Relaxed structures: Pb2SnS2Te

In Pb2SnS2Te, a fraction x of the Te atoms was replaced by Se. Every composition used one cell of 12 atoms with 2 of these sites, and the atoms and the lattice relaxed.

Pb2SnS2Se (I4mm), relaxed in PBE:
{"group": "I4mm", "cell": {"a": 4.266, "c": 18.52}, "sites": [["Pb", "2a", 0, 0, 0.0137], ["Pb", "2a", 0, 0, 0.3323], ["S", "2a", 0, 0, 0.1666], ["S", "2a", 0, 0, 0.8195], ["Se", "2a", 0, 0, 0.4923], ["Sn", "2a", 0, 0, 0.6755]]}
